Relaxed structures: Zr3PtNiCuAl3

In Zr3PtNiCuAl3, every Cu atom was replaced by Mn, Zn or Ag. Each began in the structure of Zr3PtNiCuAl3, and the atoms and the lattice relaxed within its symmetry.

Zr3PtNiCuAl3 (P-6), relaxed in PBEsol (our DFT code):
{"group": "P-6", "cell": {"a": 6.657, "c": 3.844}, "sites": [["Al", "3k", 0.2432, 0.2399, 0.5], ["Cu", "1f", "2/3", "1/3", 0.5], ["Ni", "1a", 0, 0, 0], ["Pt", "1d", "1/3", "2/3", 0.5], ["Zr", "3j", 0.4094, 0.0047, 0]]}

Zr3PtNiCuAl3 (P-6), relaxed in mBEEF (VASP):
{"group": "P-6", "cell": {"a": 6.647, "c": 3.876}, "sites": [["Al", "3k", 0.2433, 0.2406, 0.5], ["Cu", "1f", "2/3", "1/3", 0.5], ["Ni", "1a", 0, 0, 0], ["Pt", "1d", "1/3", "2/3", 0.5], ["Zr", "3j", 0.4078, 0.0026, 0]]}

Zr3PtNiCuAl3 (P-6), relaxed in HSE06 (our DFT code):
{"group": "P-6", "cell": {"a": 6.676, "c": 3.886}, "sites": [["Al", "3k", 0.2417, 0.2398, 0.5], ["Cu", "1f", "2/3", "1/3", 0.5], ["Ni", "1a", 0, 0, 0], ["Pt", "1d", "1/3", "2/3", 0.5], ["Zr", "3j", 0.4094, 0.0037, 0]]}

Zr3PtNiCuAl3 (P-6), relaxed in HISS (our DFT code):
{"group": "P-6", "cell": {"a": 6.647, "c": 3.902}, "sites": [["Al", "3k", 0.2409, 0.2396, 0.5], ["Cu", "1f", "2/3", "1/3", 0.5], ["Ni", "1a", 0, 0, 0], ["Pt", "1d", "1/3", "2/3", 0.5], ["Zr", "3j", 0.4108, 0.0033, 0]]}

Zr3PtNiMnAl3 (P-6), relaxed in PBEsol (our DFT code):
{"group": "P-6", "cell": {"a": 7.048, "c": 3.379}, "sites": [["Al", "3k", 0.2513, 0.2506, 0.5], ["Mn", "1f", "2/3", "1/3", 0.5], ["Ni", "1a", 0, 0, 0], ["Pt", "1d", "1/3", "2/3", 0.5], ["Zr", "3j", 0.416, 0.0208, 0]]}

Zr3PtNiMnAl3 (P-6), relaxed in mBEEF (VASP):
{"group": "P-6", "cell": {"a": 7.049, "c": 3.39}, "sites": [["Al", "3k", 0.2491, 0.2486, 0.5], ["Mn", "1f", "2/3", "1/3", 0.5], ["Ni", "1a", 0, 0, 0], ["Pt", "1d", "1/3", "2/3", 0.5], ["Zr", "3j", 0.4169, 0.0197, 0]]}

Zr3PtNiMnAl3 (P-6), relaxed in HISS (our DFT code):
{"group": "P-6", "cell": {"a": 7.113, "c": 3.352}, "sites": [["Al", "3k", 0.2507, 0.2481, 0.5], ["Mn", "1f", "2/3", "1/3", 0.5], ["Ni", "1a", 0, 0, 0], ["Pt", "1d", "1/3", "2/3", 0.5], ["Zr", "3j", 0.419, 0.0208, 0]]}

Zr3PtNiZnAl3 (P-6), relaxed in PBEsol (our DFT code):
{"group": "P-6", "cell": {"a": 6.644, "c": 3.925}, "sites": [["Al", "3k", 0.0018, 0.7611, 0.5], ["Ni", "1a", 0, 0, 0], ["Pt", "1d", "1/3", "2/3", 0.5], ["Zn", "1f", "2/3", "1/3", 0.5], ["Zr", "3j", 0.0012, 0.4057, 0]]}

Zr3PtNiZnAl3 (P-6), relaxed in mBEEF (VASP):
{"group": "P-6", "cell": {"a": 6.634, "c": 3.957}, "sites": [["Al", "3k", 0.0031, 0.7616, 0.5], ["Ni", "1a", 0, 0, 0], ["Pt", "1d", "1/3", "2/3", 0.5], ["Zn", "1f", "2/3", "1/3", 0.5], ["Zr", "3j", 0.0036, 0.4073, 0]]}

Zr3PtNiZnAl3 (P-6), relaxed in HISS (our DFT code):
{"group": "P-6", "cell": {"a": 6.624, "c": 3.999}, "sites": [["Al", "3k", 0.0046, 0.7635, 0.5], ["Ni", "1a", 0, 0, 0], ["Pt", "1d", "1/3", "2/3", 0.5], ["Zn", "1f", "2/3", "1/3", 0.5], ["Zr", "3j", 0.0036, 0.4111, 0]]}

Zr3PtNiAgAl3 (P-6), relaxed in PBEsol (our DFT code):
{"group": "P-6", "cell": {"a": 6.762, "c": 3.887}, "sites": [["Ag", "1f", "2/3", "1/3", 0.5], ["Al", "3k", 0.0008, 0.7624, 0.5], ["Ni", "1a", 0, 0, 0], ["Pt", "1d", "1/3", "2/3", 0.5], ["Zr", "3j", 0.0096, 0.4048, 0]]}

Zr3PtNiAgAl3 (P-6), relaxed in mBEEF (VASP):
{"group": "P-6", "cell": {"a": 6.732, "c": 3.942}, "sites": [["Ag", "1f", "2/3", "1/3", 0.5], ["Al", "3k", 0.0018, 0.7623, 0.5], ["Ni", "1a", 0, 0, 0], ["Pt", "1d", "1/3", "2/3", 0.5], ["Zr", "3j", 0.0117, 0.4056, 0]]}

Zr3PtNiAgAl3 (P-6), relaxed in HSE06 (our DFT code):
{"group": "P-6", "cell": {"a": 6.735, "c": 3.983}, "sites": [["Ag", "1f", "2/3", "1/3", 0.5], ["Al", "3k", 0.0035, 0.7642, 0.5], ["Ni", "1a", 0, 0, 0], ["Pt", "1d", "1/3", "2/3", 0.5], ["Zr", "3j", 0.0114, 0.4071, 0]]}

Zr3PtNiAgAl3 (P-6), relaxed in HISS (our DFT code):
{"group": "P-6", "cell": {"a": 6.709, "c": 4.0}, "sites": [["Ag", "1f", "2/3", "1/3", 0.5], ["Al", "3k", 0.0047, 0.7655, 0.5], ["Ni", "1a", 0, 0, 0], ["Pt", "1d", "1/3", "2/3", 0.5], ["Zr", "3j", 0.0117, 0.4086, 0]]}
